Relaxed structures: In4NP3

One point defect at a time was put into In4NP3: N vacancy; P vacancy (site 2 of 2); In vacancy (next to 4 P). The perfect cell has 32 atoms. Its lattice was held, and the atoms relaxed.

A neutral N vacancy in In4NP3 (Amm2), 32-atom cell, relaxed in r2SCAN:
{"group": "Imm2", "cell": {"a": 8.062, "b": 16.044, "c": 11.362}, "sites": [["In", "4c", 0.21, 0, 0.2625], ["In", "4c", 0.2306, 0.5, 0.2599], ["In", "4d", 0, 0.1258, 0.0035], ["In", "4d", 0, 0.1546, 0.4949], ["In", "4d", 0, 0.3762, 0.9939], ["In", "4d", 0, 0.382, 0.4781], ["In", "8e", 0.2258, 0.2502, 0.2604], ["N", "2b", 0, 0.5, 0.3695], ["N", "4d", 0, 0.2599, 0.3734], ["P", "2a", 0, 0, 0.8744], ["P", "2b", 0, 0.5, 0.8635], ["P", "4d", 0, 0.2486, 0.8705], ["P", "8e", 0.2456, 0.3756, 0.6266], ["P", "8e", 0.2484, 0.3745, 0.1241]]}

A neutral N vacancy in In4NP3 (Amm2), 32-atom cell, relaxed in PBEsol:
{"group": "Imm2", "cell": {"a": 8.03, "b": 15.976, "c": 11.304}, "sites": [["In", "4c", 0.2088, 0.5, 0.2642], ["In", "4c", 0.2306, 0, 0.2599], ["In", "4d", 0, 0.1181, 0.4784], ["In", "4d", 0, 0.1237, 0.9938], ["In", "4d", 0, 0.347, 0.4924], ["In", "4d", 0, 0.3742, 0.0044], ["In", "8e", 0.226, 0.2495, 0.2601], ["N", "2a", 0, 0, 0.3697], ["N", "4d", 0, 0.2398, 0.3731], ["P", "2a", 0, 0, 0.8628], ["P", "2b", 0, 0.5, 0.8747], ["P", "4d", 0, 0.2517, 0.8705], ["P", "8e", 0.2451, 0.124, 0.6276], ["P", "8e", 0.2492, 0.1253, 0.1235]]}

A neutral N vacancy in In4NP3 (Amm2), 32-atom cell, relaxed in r2SCAN+rVV10:
{"group": "Imm2", "cell": {"a": 8.032, "b": 15.993, "c": 11.32}, "sites": [["In", "4c", 0.2078, 0.5, 0.2643], ["In", "4c", 0.2305, 0, 0.26], ["In", "4d", 0, 0.1179, 0.4785], ["In", "4d", 0, 0.1237, 0.9938], ["In", "4d", 0, 0.3467, 0.4926], ["In", "4d", 0, 0.3742, 0.004], ["In", "8e", 0.2258, 0.2494, 0.2601], ["N", "2a", 0, 0, 0.3697], ["N", "4d", 0, 0.2397, 0.3733], ["P", "2a", 0, 0, 0.8629], ["P", "2b", 0, 0.5, 0.8746], ["P", "4d", 0, 0.2516, 0.8705], ["P", "8e", 0.2453, 0.124, 0.6275], ["P", "8e", 0.2492, 0.1252, 0.1235]]}

A neutral P vacancy (site 2 of 2) in In4NP3 (Amm2), 32-atom cell, relaxed in r2SCAN:
{"group": "Imm2", "cell": {"a": 8.062, "b": 16.044, "c": 11.362}, "sites": [["In", "4c", 0.2202, 0, 0.2688], ["In", "4c", 0.2279, 0.5, 0.2594], ["In", "4d", 0, 0.1258, 0.0103], ["In", "4d", 0, 0.1278, 0.4808], ["In", "4d", 0, 0.3771, 0.477], ["In", "4d", 0, 0.3968, 0.978], ["In", "8e", 0.2238, 0.254, 0.2607], ["N", "2a", 0, 0, 0.381], ["N", "2b", 0, 0.5, 0.3729], ["N", "4d", 0, 0.2529, 0.3752], ["P", "2a", 0, 0, 0.8766], ["P", "4d", 0, 0.2528, 0.8755], ["P", "8e", 0.2404, 0.3757, 0.6335], ["P", "8e", 0.2441, 0.377, 0.1177]]}

A neutral P vacancy (site 2 of 2) in In4NP3 (Amm2), 32-atom cell, relaxed in PBEsol:
{"group": "Imm2", "cell": {"a": 8.03, "b": 15.976, "c": 11.304}, "sites": [["In", "4c", 0.2217, 0, 0.2705], ["In", "4c", 0.2275, 0.5, 0.2589], ["In", "4d", 0, 0.1254, 0.0115], ["In", "4d", 0, 0.1278, 0.4811], ["In", "4d", 0, 0.3772, 0.4771], ["In", "4d", 0, 0.3976, 0.975], ["In", "8e", 0.2234, 0.2544, 0.2607], ["N", "2a", 0, 0, 0.3822], ["N", "2b", 0, 0.5, 0.373], ["N", "4d", 0, 0.253, 0.3757], ["P", "2a", 0, 0, 0.8761], ["P", "4d", 0, 0.2523, 0.8754], ["P", "8e", 0.2394, 0.3758, 0.6343], ["P", "8e", 0.2428, 0.3771, 0.1166]]}

A neutral P vacancy (site 2 of 2) in In4NP3 (Amm2), 32-atom cell, relaxed in r2SCAN+rVV10:
{"group": "Imm2", "cell": {"a": 8.032, "b": 15.993, "c": 11.32}, "sites": [["In", "4c", 0.2225, 0, 0.271], ["In", "4c", 0.2276, 0.5, 0.2591], ["In", "4d", 0, 0.1255, 0.0112], ["In", "4d", 0, 0.1279, 0.4808], ["In", "4d", 0, 0.3771, 0.477], ["In", "4d", 0, 0.3973, 0.9755], ["In", "8e", 0.2235, 0.2543, 0.2605], ["N", "2a", 0, 0, 0.3818], ["N", "2b", 0, 0.5, 0.373], ["N", "4d", 0, 0.2529, 0.3755], ["P", "2a", 0, 0, 0.8762], ["P", "4d", 0, 0.2523, 0.8754], ["P", "8e", 0.2397, 0.376, 0.6342], ["P", "8e", 0.2432, 0.3771, 0.1168]]}

A neutral In vacancy (next to 4 P) in In4NP3 (Amm2), 32-atom cell, spin-polarized, relaxed in r2SCAN:
31
Lattice="0 -8.0623 0 8.0221 -4.0311 5.6809 -8.0221 4.0311 5.6809" pbc="T T T"
In -0.007 -3.918 0.38
P 1.793 -8.056 1.273
In -1.979 -5.821 2.652
In 1.965 -5.821 2.652
In -2.131 -2.165 2.696
In 2.117 -2.165 2.696
P 4.259 -9.974 4.125
P -4.273 -1.912 4.125
P -0.007 -1.945 4.123
P -3.982 -6.034 4.209
P -0.007 -6.005 4.237
P 3.968 -6.034 4.209
In -4.033 -3.936 5.585
In -0.007 -3.921 5.63
In 4.019 -3.936 5.585
In -0.007 -0.006 5.827
In 3.973 -8.037 5.885
In -3.987 0.025 5.885
N 1.968 -8.045 7.019
P 6.215 -4.025 6.954
N -1.982 0.017 7.019
N 5.926 -8.011 7.103
P -2.022 -3.928 7.139
P 2.008 -3.928 7.139
N -5.94 0.051 7.103
In -1.547 -6.23 8.309
In 1.533 -6.23 8.309
In -2.005 -1.702 8.405
In 1.991 -1.702 8.405
P -0.007 -1.724 10.114
P -0.007 -7.92 11.323

A neutral In vacancy (next to 4 P) in In4NP3 (Amm2), 32-atom cell, spin-polarized, relaxed in PBEsol:
31
Lattice="0 -8.0299 0 7.988 -4.0149 5.652 -7.988 4.0149 5.652" pbc="T T T"
In -0.007 -3.914 0.353
In -1.971 -5.801 2.638
In 1.958 -5.801 2.638
In -2.113 -2.166 2.667
In 2.099 -2.166 2.667
P 4.232 -9.929 4.095
P -4.245 -1.899 4.095
P -0.007 -1.937 4.1
P -3.964 -6.011 4.193
P -0.007 -5.982 4.22
P 3.95 -6.011 4.193
In -4.006 -3.915 5.559
In -0.007 -3.905 5.609
In 3.992 -3.915 5.559
In -0.007 -0.006 5.803
In 3.953 -8.009 5.855
In -3.966 0.02 5.855
P -6.2 -4.003 6.915
P 6.186 -4.003 6.915
N 1.958 -8.013 6.986
N 5.91 -7.99 7.048
N -5.924 0.04 7.048
N -1.972 0.017 6.986
P -2.011 -3.918 7.123
P 1.997 -3.918 7.123
In -1.543 -6.212 8.283
In 1.529 -6.212 8.283
In -1.992 -1.693 8.372
In 1.978 -1.693 8.372
P -0.007 -1.698 10.068
P -0.007 -7.847 11.253

A neutral In vacancy (next to 4 P) in In4NP3 (Amm2), 32-atom cell, spin-polarized, relaxed in r2SCAN+rVV10:
31
Lattice="0 -8.0317 0 7.9965 -4.0158 5.6599 -7.9965 4.0158 5.6599" pbc="T T T"
In -0.007 -3.921 0.36
P 1.788 -8.023 1.266
In -1.972 -5.8 2.639
In 1.958 -5.8 2.639
In -2.124 -2.159 2.679
In 2.11 -2.159 2.679
P 4.246 -9.933 4.107
P -4.26 -1.902 4.107
P -0.007 -1.935 4.105
P -3.967 -6.013 4.195
P -0.007 -5.983 4.223
P 3.953 -6.013 4.195
In -4.015 -3.919 5.567
In -0.007 -3.904 5.612
In 4.001 -3.919 5.567
In -0.007 -0.006 5.808
In 3.957 -8.007 5.866
In -3.971 0.025 5.866
P 6.194 -4.008 6.926
N 1.962 -8.012 6.994
N -1.975 0.02 6.994
N 5.911 -7.983 7.068
P -2.014 -3.915 7.122
P 2 -3.915 7.122
N -5.925 0.049 7.068
In -1.535 -6.208 8.291
In 1.521 -6.208 8.291
In -1.997 -1.694 8.378
In 1.984 -1.694 8.378
P -0.007 -1.719 10.078
P -0.007 -7.879 11.274
